Relaxed structures: NbVAl2

One point defect at a time was put into NbVAl2: Al vacancy; V vacancy. The perfect cell has 32 atoms. Its lattice was held, and the atoms relaxed.

NbVAl2 (P4/mmm), relaxed in PBEsol:
{"group": "P4/mmm", "cell": {"a": 3.844, "c": 4.104}, "sites": [["Al", "2e", 0, 0.5, 0.5], ["Nb", "1a", 0, 0, 0], ["V", "1c", 0.5, 0.5, 0]]}

NbVAl2 (P4/mmm), relaxed in r2SCAN+SOC:
{"group": "P4/mmm", "cell": {"a": 3.867, "c": 4.119}, "sites": [["Al", "2e", 0, 0.5, 0.5], ["Nb", "1a", 0, 0, 0], ["V", "1c", 0.5, 0.5, 0]]}

A neutral Al vacancy in NbVAl2 (P4/mmm), 32-atom cell, relaxed in r2SCAN:
{"group": "Fmmm", "cell": {"a": 8.24, "b": 15.466, "c": 15.466}, "sites": [["Al", "4b", 0, 0, 0.5], ["Al", "8c", 0, 0.25, 0.25], ["Al", "8h", 0, 0.2487, 0], ["Al", "8i", 0, 0, 0.2487], ["Al", "16m", 0, 0.1226, 0.121], ["Al", "16m", 0, 0.1246, 0.3742], ["Nb", "16j", 0.25, 0.25, 0.1259], ["Nb", "16n", 0.2496, 0, 0.1237], ["V", "16k", 0.25, 0.1238, 0.25], ["V", "16o", 0.2434, 0.1267, 0.5]]}

A neutral Al vacancy in NbVAl2 (P4/mmm), 32-atom cell, relaxed in PBEsol:
{"group": "Fmmm", "cell": {"a": 8.207, "b": 15.374, "c": 15.374}, "sites": [["Al", "4a", 0, 0, 0], ["Al", "8c", 0, 0.25, 0.25], ["Al", "8h", 0, 0.2489, 0.5], ["Al", "8i", 0, 0, 0.2516], ["Al", "16m", 0, 0.1214, 0.3807], ["Al", "16m", 0, 0.1249, 0.126], ["Nb", "16j", 0.25, 0.25, 0.126], ["Nb", "16n", 0.2489, 0, 0.1236], ["V", "16k", 0.25, 0.1236, 0.25], ["V", "16o", 0.2426, 0.1267, 0]]}

A neutral V vacancy in NbVAl2 (P4/mmm), 32-atom cell, relaxed in r2SCAN:
{"group": "I4/mmm", "cell": {"a": 10.936, "c": 8.24}, "sites": [["Al", "16k", 0.125, 0.375, 0.25], ["Al", "16m", 0.1257, 0.1257, 0.2493], ["Nb", "8i", 0, 0.2496, 0], ["Nb", "8j", 0, 0.2501, 0.5], ["V", "2b", 0, 0, 0.5], ["V", "4c", 0, 0.5, 0], ["V", "8h", 0.2493, 0.2493, 0]]}

A neutral V vacancy in NbVAl2 (P4/mmm), 32-atom cell, relaxed in PBEsol:
{"group": "I4/mmm", "cell": {"a": 10.871, "c": 8.207}, "sites": [["Al", "16k", 0.125, 0.375, 0.25], ["Al", "16m", 0.1255, 0.1255, 0.2491], ["Nb", "8i", 0, 0.2494, 0], ["Nb", "8j", 0, 0.2502, 0.5], ["V", "2b", 0, 0, 0.5], ["V", "4c", 0, 0.5, 0], ["V", "8h", 0.2494, 0.2494, 0]]}

A neutral V vacancy in NbVAl2 (P4/mmm), 32-atom cell, relaxed in r2SCAN+SOC:
{"group": "I4/mmm", "cell": {"a": 10.937, "c": 8.238}, "sites": [["Al", "16k", 0.125, 0.375, 0.25], ["Al", "16m", 0.1257, 0.1257, 0.2493], ["Nb", "8i", 0, 0.2496, 0], ["Nb", "8j", 0, 0.2501, 0.5], ["V", "2b", 0, 0, 0.5], ["V", "4c", 0, 0.5, 0], ["V", "8h", 0.2493, 0.2493, 0]]}
